Crystal record: Ir2Co7Ag3 (P3m1)

Ir2Co7Ag3 was modelled from Rh2Co7Ag3 (P3m1; itself made from Co by substitution) by replacing Rh by Ir.

The geometry is from PBEsol (VASP, 500 eV cutoff) under symmetry constraints. Single-point runs followed with r2SCAN (VASP). Values from the machine-learned potential MACE-MPA-0 follow a separate relaxation.

Computing times, on virtual CPUs of a shared server
Method | k-points | Work | Runs | Total CPU time
PBEsol (VASP) | 13×13×1 | 4 cells of 12 atoms, relaxed | 32 | 8 h
r2SCAN (VASP) | 13×13×1 | 2 cells of 12 atoms, fixed geometry | 10 | 8.7 h
MACE-MPA-0 | n/a | 4 cells of 12 atoms, relaxed, some with phonons and elastic constants | 192 | 2.3 min
This crystal was computed as one of a series. A total includes any relaxation, mostly from another method's geometry, and further runs for band edges, spin states, other properties or references, whose cells and meshes can differ.

The spins were started parallel, and another order may lie lower.

{"space_group": "P3m1 (No. 156)", "abc_angstrom": [2.64, 2.64, 25.383], "angles": [90, 90, 120], "sites": [["Co", "1b", 0.3333, 0.6667, 0.1042], ["Co", "1a", 0, 0, 0.1771], ["Co", "1c", 0.6667, 0.3333, 0.2528], ["Co", "1a", 0, 0, 0.3276], ["Co", "1b", 0.3333, 0.6667, 0.4025], ["Co", "1a", 0, 0, 0.6679], ["Co", "1a", 0, 0, 0.8275], ["Ir", "1a", 0, 0, 0.4819], ["Ir", "1b", 0.3333, 0.6667, 0.7477], ["Ag", "1a", 0, 0, 0.0152], ["Ag", "1c", 0.6667, 0.3333, 0.5792], ["Ag", "1c", 0.6667, 0.3333, 0.9164]]}

Property | PBEsol | MACE-MPA-0 | r2SCAN
Formation energy (eV/atom) | 0.209 | 0.215 | n/a
Spin moment per atom (μB) | 1.01 | n/a | 1.20
Volume per atom (Å³) | 12.77 | 13.45 | n/a
Bulk modulus (GPa) | n/a | 172 | n/a

It has no band gap in PBEsol, and the states at the Fermi level are mainly Co d. In Quantum ESPRESSO, PBEsol gives a spin moment per atom of 0.90 μB.

At 0 K, MACE-MPA-0 finds no imaginary vibration at the zone centre. In PBEsol it is unstable against its elements.